Relaxed structures: Bi6Se4S2Te3

The S and Se atoms of Bi6Se4S2Te3 were arranged in different patterns on the sites that they share. All patterns used one cell of 15 atoms with 6 of these sites, and the atoms and the lattice relaxed.

Bi6Se4S2Te3 (C2/m), relaxed in rev-vdW-DF2 (VASP):
{"group": "C2/m", "cell": {"a": 7.33, "b": 12.701, "c": 10.046, "beta": 103.9}, "sites": [["Bi", "4i", 0.0903, 0.5, 0.7817], ["Bi", "8j", 0.0966, 0.1647, 0.7799], ["S", "4i", 0.2152, 0, 0.6408], ["Se", "8j", 0.2094, 0.3346, 0.624], ["Te", "2a", 0, 0, 0], ["Te", "4g", 0, 0.3306, 0]]}

Bi6Se4S2Te3 (C2/m), relaxed in r2SCAN+D3(BJ) (VASP):
{"group": "C2/m", "cell": {"a": 7.286, "b": 12.628, "c": 10.157, "beta": 103.63}, "sites": [["Bi", "4i", 0.0917, 0, 0.2849], ["Bi", "8j", 0.0977, 0.3352, 0.2836], ["S", "4i", 0.2177, 0.5, 0.1485], ["Se", "8j", 0.2123, 0.1655, 0.1321], ["Te", "2d", 0, 0.5, 0.5], ["Te", "4h", 0, 0.169, 0.5]]}

Bi6Se4S2Te3 (P-1), relaxed in rev-vdW-DF2 (VASP):
{"group": "P-1", "cell": {"a": 7.331, "b": 7.332, "c": 10.056, "alpha": 97.06, "beta": 96.93, "gamma": 119.99}, "sites": [["Bi", "2i", 0.0777, 0.245, 0.7202], ["Bi", "2i", 0.265, 0.427, 0.2814], ["Bi", "2i", 0.4062, 0.9025, 0.7196], ["S", "2i", 0.454, 0.6192, 0.8593], ["Se", "2i", 0.1256, 0.9592, 0.8759], ["Se", "2i", 0.21, 0.7065, 0.124], ["Te", "1g", 0, 0.5, 0.5], ["Te", "2i", 0.3307, 0.1617, 0.5008]]}

Bi6Se4S2Te3 (P-1), relaxed in r2SCAN+D3(BJ) (VASP):
{"group": "P-1", "cell": {"a": 7.288, "b": 7.288, "c": 10.167, "alpha": 96.8, "beta": 96.97, "gamma": 120.0}, "sites": [["Bi", "2i", 0.0719, 0.2341, 0.2153], ["Bi", "2i", 0.2561, 0.4234, 0.7835], ["Bi", "2i", 0.402, 0.9049, 0.2161], ["S", "2i", 0.1167, 0.9512, 0.3515], ["Se", "2i", 0.2089, 0.7127, 0.6321], ["Se", "2i", 0.4572, 0.6234, 0.368], ["Te", "1c", 0, 0.5, 0], ["Te", "2i", 0.3375, 0.1688, 0.9991]]}
